Tetragonal HfNiSiAs from first principles

HfNiSiAs was modelled from HfCuSiAs (P4/nmm) by replacing Cu by Ni.

How was it computed?
GPAW relaxed the cell in PBEsol, with GPAW's PBE PAW data sets, plane waves to 600 eV, Gaussian smearing of 0.1 eV. A copy was also relaxed with the machine-learned potential MACE-MPA-0, r2SCAN (VASP) and LDA (VASP).

Computing times, on virtual CPUs of a shared Intel Xeon server
Method | k-points | One run
PBEsol (GPAW) | 10×10×4 | 2.9 min on 6 CPUs
LDA (VASP) | 10×10×4 | not given
r2SCAN (VASP) | 10×10×4 | not given
MACE-MPA-0 | n/a | under 1 s on 1 CPU
One run is the wall time to compute the 8-atom cell from scratch, at fixed geometry with those k-points, plus any analysis of its bands, orbitals and charges, which differs between methods.

The density of states is a broadened average over interpolated bands, and can be 20% or more from the value at the Fermi level itself. The spins were started parallel, and another order may lie lower.

What does the calculation predict?
Formation energy (eV/atom): PBEsol gives −0.708, MACE-MPA-0 gives −0.634, r2SCAN gives −0.676, LDA gives −0.736
Spin moment per atom (μB): PBEsol gives 0.04, r2SCAN gives 0.11, LDA gives 0.00
Volume per atom (Å³): PBEsol gives 15.02, MACE-MPA-0 gives 15.62, r2SCAN gives 15.22, LDA gives 14.66
Bulk modulus (GPa): MACE-MPA-0 gives 136
Density of states at E_F (states/eV per atom): PBEsol gives 0.72, r2SCAN gives 0.54, LDA gives 0.78

It has no band gap in PBEsol, and the states at the Fermi level are mainly Ni d. The hybrid HSE06 in the program VASP has no result, as it failed a test of convergence.

What is known of its stability?
At 0 K, MACE-MPA-0 finds no imaginary vibration in a supercell of 32 atoms.

Where are the atoms?
The crystal is tetragonal, P4/nmm (No. 129, origin choice 1), with a = 3.645 Å, c = 9.043 Å. Its sites are Si 2b (0, 0, 1/2); Ni 2a (0, 0, 0); As 2c (0, 1/2, 0.168); Hf 2c (1/2, 0, 0.267).